Relaxed structures: Sc4TeSe

In Sc4TeSe, one Sc atom in 16 (11-fold site) was replaced by Zr, Mo or Bi. All runs used one cell of 24 atoms, in which the atoms and the lattice relaxed.

Sc4TeSe (P21/m), relaxed in PBEsol:
{"group": "P2_1/m", "cell": {"a": 6.189, "b": 5.705, "c": 7.569, "beta": 107.87}, "sites": [["Sc", "2e", 0.09, 0.75, 0.389], ["Sc", "2e", 0.1282, 0.75, 0.9137], ["Sc", "4f", 0.4977, 0.0006, 0.7031], ["Se", "2e", 0.195, 0.25, 0.4162], ["Te", "2e", 0.2849, 0.25, 0.9504]]}

Sc4TeSe (P21/m), relaxed in r2SCAN:
{"group": "P2_1/m", "cell": {"a": 6.298, "b": 5.789, "c": 7.618, "beta": 107.68}, "sites": [["Sc", "2e", 0.0912, 0.75, 0.3905], ["Sc", "2e", 0.1284, 0.75, 0.9119], ["Sc", "4f", 0.4993, 0.0001, 0.7036], ["Se", "2e", 0.1955, 0.25, 0.4172], ["Te", "2e", 0.2827, 0.25, 0.949]]}

Sc4TeSe (P21/m), relaxed in HSEsol:
{"group": "P2_1/m", "cell": {"a": 6.212, "b": 5.74, "c": 7.527, "beta": 107.67}, "sites": [["Sc", "2e", 0.09, 0.75, 0.3895], ["Sc", "2e", 0.131, 0.75, 0.9124], ["Sc", "4f", 0.4983, 0.0001, 0.7032], ["Se", "2e", 0.1956, 0.25, 0.4162], ["Te", "2e", 0.286, 0.25, 0.9504]]}

Sc4TeSe (P21/m), relaxed in HSE06:
{"group": "P2_1/m", "cell": {"a": 6.29, "b": 5.812, "c": 7.574, "beta": 107.57}, "sites": [["Sc", "2e", 0.0917, 0.75, 0.3909], ["Sc", "2e", 0.1316, 0.75, 0.9115], ["Sc", "4f", 0.4987, 0.5, 0.7041], ["Se", "2e", 0.1961, 0.25, 0.4166], ["Te", "2e", 0.2839, 0.25, 0.9496]]}

Zr substituting for Sc (11-fold site) in Sc4TeSe (P21/m), 1 in 16, relaxed in PBEsol:
24
Lattice="3.8843 0.0319 7.1823 -6.1578 5.683 0.023 -6.2146 -5.7451 0.0036" pbc="T T T"
Te -8.08 -1.49 0.362
Te -1.848 -1.462 0.383
Sc -7.194 -4.36 0.614
Sc -7.173 1.361 0.634
Sc -3.78 -2.863 2.134
Sc -3.764 -0.02 2.131
Sc -9.953 -0.049 2.156
Sc -3.743 2.833 2.152
Sc -6.535 -1.444 2.808
Sc -0.326 -1.367 2.825
Se -5.953 -4.287 2.995
Se -5.933 1.443 3.014
Se -2.569 -1.48 4.194
Se -2.533 4.25 4.199
Sc -8.16 1.342 4.413
Sc -1.955 1.404 4.4
Sc -4.759 -2.895 5.061
Sc -4.724 -0.008 5.058
Zr 1.467 0.023 5.082
Sc -4.704 2.866 5.083
Sc -1.32 -1.385 6.558
Sc -1.284 4.328 6.565
Te -6.593 1.435 6.845
Te -0.439 1.463 6.842

Zr substituting for Sc (11-fold site) in Sc4TeSe (P21/m), 1 in 16, relaxed in r2SCAN:
24
Lattice="3.9778 0.0688 7.246 -6.2333 5.7359 0.0129 -6.3589 -5.8723 -0.0282" pbc="T T T"
Te -8.225 -1.581 0.34
Te -1.873 -1.518 0.391
Sc -7.358 -4.5 0.603
Sc -7.297 1.308 0.627
Sc -3.865 -2.931 2.13
Sc -10.133 -0.102 2.134
Sc -3.832 -0.038 2.128
Sc -3.795 2.858 2.165
Sc -6.648 -1.483 2.814
Sc -0.325 -1.342 2.856
Se -6.072 -4.356 2.99
Se -6.021 1.471 3.024
Se -2.608 -1.551 4.207
Se -2.539 4.285 4.22
Sc -8.289 1.274 4.402
Sc -1.967 1.41 4.416
Sc -4.838 -2.965 5.072
Sc -4.779 -0.027 5.077
Zr 1.517 0.038 5.128
Sc -4.741 2.902 5.114
Sc -1.325 -1.363 6.584
Sc -1.247 4.427 6.599
Te -6.691 1.453 6.859
Te -0.424 1.517 6.888

Zr substituting for Sc (11-fold site) in Sc4TeSe (P21/m), 1 in 16, relaxed in HSE06:
24
Lattice="3.9861 0.1206 7.2009 -6.1751 5.729 0.0151 -6.3958 -5.9689 -0.0564" pbc="T T T"
Te -8.233 -1.688 0.308
Te -1.889 -1.57 0.381
Sc -7.425 -4.63 0.584
Sc -7.284 1.217 0.611
Sc -3.874 -2.985 2.089
Sc -10.114 -0.176 2.083
Sc -3.816 -0.065 2.11
Sc -3.748 2.859 2.159
Sc -6.646 -1.542 2.781
Sc -0.327 -1.29 2.841
Se -6.077 -4.407 2.936
Se -5.986 1.506 2.987
Se -2.61 -1.652 4.174
Se -2.509 4.288 4.199
Sc -8.26 1.169 4.332
Sc -1.934 1.424 4.396
Sc -4.86 -3.018 5.008
Sc -4.756 -0.053 5.04
Zr 1.521 0.062 5.094
Sc -4.695 2.904 5.083
Sc -1.293 -1.306 6.523
Sc -1.174 4.494 6.547
Te -6.659 1.456 6.792
Te -0.367 1.574 6.857

Mo substituting for Sc (11-fold site) in Sc4TeSe (P21/m), 1 in 16, relaxed in PBEsol:
24
Lattice="3.7967 0.0908 7.1438 -6.014 5.6141 0.067 -6.1659 -5.7802 0.0059" pbc="T T T"
Te -1.913 -1.43 0.302
Te -7.966 -1.55 0.393
Sc -7.123 -4.433 0.613
Sc -7.04 1.317 0.622
Sc -3.742 -2.862 2.133
Sc -3.66 2.77 2.141
Sc -9.839 -0.137 2.249
Sc -3.716 -0.049 2.18
Sc -0.355 -1.303 2.746
Sc -6.481 -1.47 2.858
Se -5.879 -4.284 3.036
Se -5.867 1.432 3.023
Se -2.537 -1.543 4.204
Se -2.531 4.215 4.223
Sc -1.906 1.387 4.425
Sc -8.063 1.211 4.47
Mo 1.448 0.076 5.007
Sc -4.703 2.913 5.039
Sc -4.675 -2.961 5.086
Sc -4.659 -0.018 5.053
Sc -1.3 -1.35 6.554
Sc -1.26 4.321 6.562
Te -0.356 1.435 6.813
Te -6.475 1.413 6.871

Mo substituting for Sc (11-fold site) in Sc4TeSe (P21/m), 1 in 16, relaxed in r2SCAN:
24
Lattice="3.8933 0.1189 7.1951 -6.0987 5.6836 0.0523 -6.3008 -5.9029 -0.0269" pbc="T T T"
Te -1.932 -1.489 0.314
Te -8.104 -1.626 0.369
Sc -7.284 -4.571 0.594
Sc -7.171 1.282 0.615
Sc -3.821 -2.927 2.126
Sc -3.718 2.804 2.14
Sc -10.025 -0.173 2.232
Sc -3.779 -0.062 2.171
Sc -0.345 -1.288 2.773
Sc -6.584 -1.495 2.854
Se -5.991 -4.339 3.017
Se -5.948 1.459 3.026
Se -2.572 -1.602 4.208
Se -2.537 4.254 4.227
Sc -8.194 1.16 4.44
Sc -1.92 1.409 4.427
Mo 1.501 0.088 5.044
Sc -4.749 -3.032 5.089
Sc -4.712 -0.032 5.063
Sc -4.732 2.955 5.058
Sc -1.287 -1.331 6.564
Sc -1.232 4.417 6.586
Te -0.354 1.49 6.842
Te -6.582 1.443 6.866

Mo substituting for Sc (11-fold site) in Sc4TeSe (P21/m), 1 in 16, relaxed in HSE06:
24
Lattice="3.8941 0.1526 7.1512 -6.0569 5.6936 0.0554 -6.305 -5.9633 -0.0519" pbc="T T T"
Te -1.952 -1.51 0.289
Te -8.078 -1.677 0.352
Sc -7.285 -4.648 0.583
Sc -7.162 1.25 0.595
Sc -3.817 -2.968 2.105
Sc -3.684 2.808 2.115
Sc -10.007 -0.214 2.186
Sc -3.757 -0.077 2.156
Sc -0.349 -1.282 2.732
Sc -6.559 -1.521 2.837
Se -5.965 -4.361 2.989
Se -5.911 1.468 2.984
Se -2.563 -1.661 4.178
Se -2.528 4.279 4.197
Sc -8.157 1.12 4.389
Sc -1.896 1.434 4.399
Sc -4.682 -0.035 5.028
Mo 1.506 0.121 5.012
Sc -4.703 2.97 5.009
Sc -4.743 -3.048 5.055
Sc -1.257 -1.303 6.511
Sc -1.2 4.467 6.546
Te -6.541 1.465 6.808
Te -0.324 1.516 6.804

Bi substituting for Sc (11-fold site) in Sc4TeSe (P21/m), 1 in 16, relaxed in PBEsol:
24
Lattice="3.8464 -0.3287 7.3888 -6.2309 6.0177 -0.1939 -5.9408 -5.6912 0.1696" pbc="T T T"
Te -8.025 -1.182 0.342
Sc -7.13 -4.117 0.561
Te -1.509 -1.398 0.617
Sc -7.039 1.62 0.784
Sc -10.113 0.424 1.984
Sc -3.587 -2.793 2.068
Sc -3.572 0.068 2.216
Sc -3.679 3.116 2.275
Sc -6.406 -1.17 2.76
Se -5.882 -3.779 2.854
Sc -6.54 4.06 2.901
Se -5.7 1.497 3.207
Se -2.556 -1.516 4.326
Sc -8.167 1.394 4.294
Se -2.283 3.937 4.372
Sc -1.695 1.2 4.551
Bi 1.199 -0.334 4.878
Sc -4.631 -3.082 5.152
Sc -4.612 -0.041 5.243
Sc -4.576 2.9 5.338
Sc -1.325 -1.618 6.731
Sc -1.197 4.075 6.727
Te -6.672 1.444 6.798
Te -0.436 1.282 7.202

Bi substituting for Sc (11-fold site) in Sc4TeSe (P21/m), 1 in 16, relaxed in HSEsol:
24
Lattice="3.8718 -0.3063 7.342 -6.2571 6.104 -0.1783 -5.9464 -5.7536 0.131" pbc="T T T"
Te -8.037 -1.177 0.332
Sc -7.144 -4.125 0.576
Te -1.483 -1.375 0.604
Sc -7.125 1.645 0.796
Sc -3.531 -2.814 2.049
Sc -10.221 0.442 1.99
Sc -3.583 0.085 2.163
Sc -3.689 3.137 2.259
Sc -6.403 -1.167 2.746
Se -5.834 -3.729 2.813
Sc -6.559 4.081 2.898
Se -5.704 1.516 3.18
Sc -8.188 1.446 4.249
Se -2.553 -1.447 4.259
Se -2.312 3.993 4.348
Sc -1.674 1.252 4.452
Bi 1.145 -0.326 4.84
Sc -4.581 -3.115 5.116
Sc -4.589 -0.003 5.175
Sc -4.603 3 5.292
Sc -1.319 -1.67 6.649
Sc -1.16 4.156 6.67
Te -6.626 1.482 6.764
Te -0.465 1.345 7.138
